Relaxed structures: TaPtSe2Te2

In TaPtSe2Te2, every Ta atom was replaced by V, Nb, Mo or W. Each began in the structure of TaPtSe2Te2, and the atoms and the lattice relaxed within its symmetry.

VPtSe2Te2 (P3m1), spin-polarized, unstable to distortion according to a learned potential, relaxed in rev-vdW-DF2 (VASP):
{"group": "P3m1", "cell": {"a": 3.805, "c": 11.162}, "sites": [["Pt", "1a", 0, 0, 0.9883], ["Se", "1b", "1/3", "2/3", 0.6336], ["Se", "1c", "2/3", "1/3", 0.8687], ["Te", "1b", "1/3", "2/3", 0.1184], ["Te", "1c", "2/3", "1/3", 0.3705], ["V", "1a", 0, 0, 0.5206]]}

VPtSe2Te2 (P3m1), held on the lattice of TaPtSe2Te2, spin-polarized, relaxed in rev-vdW-DF2 (VASP):
{"group": "P3m1", "cell": {"a": 3.745, "c": 12.29}, "sites": [["Pt", "1a", 0, 0, 0.9774], ["Se", "1b", "1/3", "2/3", 0.6367], ["Se", "1c", "2/3", "1/3", 0.8663], ["Te", "1b", "1/3", "2/3", 0.1008], ["Te", "1c", "2/3", "1/3", 0.3887], ["V", "1a", 0, 0, 0.5302]]}
